Orthorhombic Cu2AlInF8 from first principles

Cu2AlInF8 was derived from CuInF4 (Cmmm; itself made from MnF2 by substitution) by replacing 50% of the In by Al in an ordered pattern.

How was it computed?
PBE: plane-wave DFT, gave the structure
SevenNet-l3i5: machine-learned potential, relaxed for itself

Computing times, on virtual CPUs of a shared Intel Xeon (Granite Rapids) server
Method | k-points | One run
PBE | 7×7×7 | 3 min on 2 CPUs
r2SCAN | 7×7×7 | 2.3 min on 4 CPUs
SevenNet-l3i5 | n/a | under 1 s on 1 CPU
One run is the wall time to compute the 12-atom cell from scratch, at fixed geometry with those k-points, plus any analysis of its bands, orbitals and charges, which differs between methods.

A machine-learned potential finds that this structure, once disturbed, distorts and gains at least 33 meV per atom. The density of states is a broadened average over interpolated bands, and can be 20% or more from the value at the Fermi level itself. The orbitals' densities at the program's own Fermi level add up to more than the PBE density of states. Two such values in three are over 10% too low, and some by half. PBE often misses the gap of magnetic compounds like this one. The spins were started parallel, and another order may lie lower.

Where are the atoms?
data_Cu2AlInF8
_symmetry_space_group_name_H-M 'Immm'
_symmetry_Int_Tables_number 71
_cell_length_a 6.317
_cell_length_b 6.796
_cell_length_c 7.881
_cell_angle_alpha 90
_cell_angle_beta 90
_cell_angle_gamma 90
loop_
_atom_site_label
_atom_site_fract_x
_atom_site_fract_y
_atom_site_fract_z
F1 0.2148 0 0.3407
F2 0.5 0.2271 0
F3 0 0.1953 0
Cu1 0.2609 0 0
Al1 0 0 0.5
In1 0 0.5 0

What does the calculation predict?
Method | Formation energy (eV/atom) | Spin moment per atom (μB) | Volume per atom (Å³) | Density of states within 0.4 eV of E_F (states/eV per atom)
PBE | −2.223 | 0.01 | 14.10 | 0.21
SevenNet-l3i5 | −2.309 | n/a | 13.93 | n/a

It has no band gap in PBE. The hybrid HSE03 in a DFT program has no result, as its electronic state failed the program's own checks.

What is known of its stability?
At 0 K, SevenNet-l3i5 finds it unstable against strain.